Relaxed structures: TiVSi4

In TiVSi4, every V atom was replaced by Nb, Mo or Ta. Each began in the structure of TiVSi4, and the atoms and the lattice relaxed within its symmetry.

TiMoSi4 (Amm2), unstable to distortion according to a learned potential, relaxed in PBEsol:
{"group": "Amm2", "cell": {"a": 3.575, "b": 3.459, "c": 13.42}, "sites": [["Mo", "2a", 0, 0, 0.8917], ["Si", "2a", 0, 0, 0.246], ["Si", "2a", 0, 0, 0.5641], ["Si", "2b", 0.5, 0, 0.4431], ["Si", "2b", 0.5, 0, 0.7501], ["Ti", "2b", 0.5, 0, 0.105]]}

TiNbSi4 (Amm2), held on the lattice of TiVSi4, relaxed in PBEsol:
{"group": "Amm2", "cell": {"a": 3.551, "b": 3.453, "c": 13.009}, "sites": [["Nb", "2a", 0, 0, 0.1042], ["Si", "2a", 0, 0, 0.4326], ["Si", "2a", 0, 0, 0.7555], ["Si", "2b", 0.5, 0, 0.2536], ["Si", "2b", 0.5, 0, 0.5552], ["Ti", "2b", 0.5, 0, 0.8988]]}
